Relaxed structures: Sr2IrNi3Sn4

In Sr2IrNi3Sn4, one Ni atom in 12 (4-fold site) was replaced by Co or Pd. All runs used one cell of 40 atoms, in which the atoms and the lattice relaxed.

Sr2IrNi3Sn4 (P-4m2), relaxed in r2SCAN:
{"group": "P-4m2", "cell": {"a": 4.453, "c": 10.605}, "sites": [["Ir", "1b", 0.5, 0.5, 0], ["Ni", "1a", 0, 0, 0], ["Ni", "2g", 0, 0.5, 0.6267], ["Sn", "1c", 0.5, 0.5, 0.5], ["Sn", "1d", 0, 0, 0.5], ["Sn", "2g", 0, 0.5, 0.87], ["Sr", "2g", 0, 0.5, 0.2472]]}

Sr2IrNi3Sn4 (P-4m2), relaxed in PBEsol:
{"group": "P-4m2", "cell": {"a": 4.413, "c": 10.552}, "sites": [["Ir", "1b", 0.5, 0.5, 0], ["Ni", "1a", 0, 0, 0], ["Ni", "2g", 0, 0.5, 0.6272], ["Sn", "1c", 0.5, 0.5, 0.5], ["Sn", "1d", 0, 0, 0.5], ["Sn", "2g", 0, 0.5, 0.8683], ["Sr", "2g", 0, 0.5, 0.2473]]}

Sr2IrNi3Sn4 (P-4m2), relaxed in r2SCAN+rVV10:
{"group": "P-4m2", "cell": {"a": 4.426, "c": 10.585}, "sites": [["Ir", "1b", 0.5, 0.5, 0], ["Ni", "1a", 0, 0, 0], ["Ni", "2g", 0, 0.5, 0.627], ["Sn", "1c", 0.5, 0.5, 0.5], ["Sn", "1d", 0, 0, 0.5], ["Sn", "2g", 0, 0.5, 0.869], ["Sr", "2g", 0, 0.5, 0.2476]]}

Sr2IrNi3Sn4 (P-4m2), relaxed in HSE06:
{"group": "P-4m2", "cell": {"a": 4.435, "c": 10.65}, "sites": [["Ir", "1b", 0.5, 0.5, 0], ["Ni", "1a", 0, 0, 0], ["Ni", "2g", 0, 0.5, 0.627], ["Sn", "1c", 0.5, 0.5, 0.5], ["Sn", "1d", 0, 0, 0.5], ["Sn", "2g", 0, 0.5, 0.8711], ["Sr", "2g", 0, 0.5, 0.2487]]}

Co substituting for Ni (4-fold site) in Sr2IrNi3Sn4 (P-4m2), 1 in 12, relaxed in r2SCAN:
{"group": "I-4m2", "cell": {"a": 8.868, "c": 21.335}, "sites": [["Co", "2a", 0, 0, 0], ["Ir", "8g", 0.2497, 0.2497, 0], ["Ni", "2b", 0, 0, 0.5], ["Ni", "4f", 0, 0.5, 0.5003], ["Ni", "8i", 0, 0.2499, 0.8133], ["Ni", "8i", 0, 0.2501, 0.3138], ["Sn", "2c", 0, 0.5, 0.25], ["Sn", "2d", 0, 0.5, 0.75], ["Sn", "4e", 0, 0, 0.2504], ["Sn", "8h", 0.2499, 0.2501, 0.25], ["Sn", "8i", 0, 0.248, 0.9346], ["Sn", "8i", 0, 0.2511, 0.4347], ["Sr", "8i", 0, 0.2495, 0.124], ["Sr", "8i", 0, 0.2508, 0.6237]]}

Co substituting for Ni (4-fold site) in Sr2IrNi3Sn4 (P-4m2), 1 in 12, relaxed in PBEsol:
{"group": "I-4m2", "cell": {"a": 8.788, "c": 21.224}, "sites": [["Co", "2a", 0, 0, 0], ["Ir", "8g", 0.2498, 0.2498, 0], ["Ni", "2b", 0, 0, 0.5], ["Ni", "4f", 0, 0.5, 0.5003], ["Ni", "8i", 0, 0.2499, 0.8137], ["Ni", "8i", 0, 0.2501, 0.3141], ["Sn", "2c", 0, 0.5, 0.25], ["Sn", "2d", 0, 0.5, 0.75], ["Sn", "4e", 0, 0, 0.2503], ["Sn", "8h", 0.2499, 0.2501, 0.25], ["Sn", "8i", 0, 0.2479, 0.9339], ["Sn", "8i", 0, 0.2509, 0.4339], ["Sr", "8i", 0, 0.2496, 0.1241], ["Sr", "8i", 0, 0.2509, 0.6237]]}

Co substituting for Ni (4-fold site) in Sr2IrNi3Sn4 (P-4m2), 1 in 12, relaxed in r2SCAN+rVV10:
{"group": "I-4m2", "cell": {"a": 8.817, "c": 21.282}, "sites": [["Co", "2a", 0, 0, 0], ["Ir", "8g", 0.2498, 0.2498, 0], ["Ni", "2b", 0, 0, 0.5], ["Ni", "4f", 0, 0.5, 0.5003], ["Ni", "8i", 0, 0.2499, 0.8135], ["Ni", "8i", 0, 0.2501, 0.314], ["Sn", "2c", 0, 0.5, 0.25], ["Sn", "2d", 0, 0.5, 0.75], ["Sn", "4e", 0, 0, 0.2503], ["Sn", "8h", 0.2499, 0.2501, 0.25], ["Sn", "8i", 0, 0.2479, 0.9342], ["Sn", "8i", 0, 0.2508, 0.4343], ["Sr", "8i", 0, 0.2496, 0.1242], ["Sr", "8i", 0, 0.2509, 0.6238]]}

Co substituting for Ni (4-fold site) in Sr2IrNi3Sn4 (P-4m2), 1 in 12, relaxed in HSE06:
{"group": "I-4m2", "cell": {"a": 8.792, "c": 21.563}, "sites": [["Co", "2a", 0, 0, 0], ["Ir", "8g", 0.2497, 0.2497, 0.5], ["Ni", "2b", 0, 0, 0.5], ["Ni", "4f", 0, 0.5, 0.5003], ["Ni", "8i", 0, 0.25, 0.8138], ["Ni", "8i", 0, 0.2501, 0.3142], ["Sn", "2c", 0, 0.5, 0.25], ["Sn", "2d", 0, 0.5, 0.75], ["Sn", "4e", 0, 0, 0.2502], ["Sn", "8h", 0.2499, 0.2501, 0.25], ["Sn", "8i", 0, 0.2473, 0.9348], ["Sn", "8i", 0, 0.2502, 0.4345], ["Sr", "8i", 0, 0.2493, 0.125], ["Sr", "8i", 0, 0.2513, 0.625]]}

Pd substituting for Ni (4-fold site) in Sr2IrNi3Sn4 (P-4m2), 1 in 12, relaxed in r2SCAN:
{"group": "I-4m2", "cell": {"a": 8.925, "c": 21.224}, "sites": [["Ir", "8g", 0.2493, 0.2493, 0], ["Ni", "2b", 0, 0, 0.5], ["Ni", "4f", 0, 0.5, 0.001], ["Ni", "8i", 0, 0.25, 0.3132], ["Ni", "8i", 0, 0.2501, 0.8128], ["Pd", "2a", 0, 0, 0], ["Sn", "2c", 0, 0.5, 0.25], ["Sn", "2d", 0, 0.5, 0.75], ["Sn", "4e", 0, 0, 0.2497], ["Sn", "8h", 0.2496, 0.2504, 0.25], ["Sn", "8i", 0, 0.2503, 0.4352], ["Sn", "8i", 0, 0.26, 0.9336], ["Sr", "8i", 0, 0.2462, 0.6245], ["Sr", "8i", 0, 0.2493, 0.1233]]}

Pd substituting for Ni (4-fold site) in Sr2IrNi3Sn4 (P-4m2), 1 in 12, relaxed in PBEsol:
{"group": "I-4m2", "cell": {"a": 8.837, "c": 21.136}, "sites": [["Ir", "8g", 0.2489, 0.2489, 0], ["Ni", "2b", 0, 0, 0.5], ["Ni", "4f", 0, 0.5, 0.001], ["Ni", "8i", 0, 0.25, 0.8129], ["Ni", "8i", 0, 0.2501, 0.3137], ["Pd", "2a", 0, 0, 0], ["Sn", "2c", 0, 0.5, 0.25], ["Sn", "2d", 0, 0.5, 0.75], ["Sn", "4e", 0, 0, 0.2498], ["Sn", "8h", 0.2495, 0.2505, 0.25], ["Sn", "8i", 0, 0.2504, 0.4345], ["Sn", "8i", 0, 0.2602, 0.9326], ["Sr", "8i", 0, 0.2459, 0.6246], ["Sr", "8i", 0, 0.2493, 0.1234]]}

Pd substituting for Ni (4-fold site) in Sr2IrNi3Sn4 (P-4m2), 1 in 12, relaxed in r2SCAN+rVV10:
{"group": "I-4m2", "cell": {"a": 8.87, "c": 21.182}, "sites": [["Ir", "8g", 0.2493, 0.2493, 0], ["Ni", "2b", 0, 0, 0.5], ["Ni", "4f", 0, 0.5, 0.001], ["Ni", "8i", 0, 0.2501, 0.8129], ["Ni", "8i", 0, 0.2501, 0.3134], ["Pd", "2a", 0, 0, 0], ["Sn", "2c", 0, 0.5, 0.25], ["Sn", "2d", 0, 0.5, 0.75], ["Sn", "4e", 0, 0, 0.2497], ["Sn", "8h", 0.2496, 0.2504, 0.25], ["Sn", "8i", 0, 0.2504, 0.4348], ["Sn", "8i", 0, 0.2602, 0.9331], ["Sr", "8i", 0, 0.2461, 0.6246], ["Sr", "8i", 0, 0.2492, 0.1235]]}

Pd substituting for Ni (4-fold site) in Sr2IrNi3Sn4 (P-4m2), 1 in 12, relaxed in HSE06:
{"group": "I-4m2", "cell": {"a": 8.874, "c": 21.367}, "sites": [["Ir", "8g", 0.2497, 0.2497, 0], ["Ni", "2b", 0, 0, 0.5], ["Ni", "4f", 0, 0.5, 0.0013], ["Ni", "8i", 0, 0.25, 0.3134], ["Ni", "8i", 0, 0.2503, 0.8131], ["Pd", "2a", 0, 0, 0], ["Sn", "2c", 0, 0.5, 0.25], ["Sn", "2d", 0, 0.5, 0.75], ["Sn", "4e", 0, 0, 0.2496], ["Sn", "8h", 0.2496, 0.2504, 0.25], ["Sn", "8i", 0, 0.2515, 0.4355], ["Sn", "8i", 0, 0.2609, 0.9341], ["Sr", "8i", 0, 0.2458, 0.6254], ["Sr", "8i", 0, 0.2488, 0.1243]]}
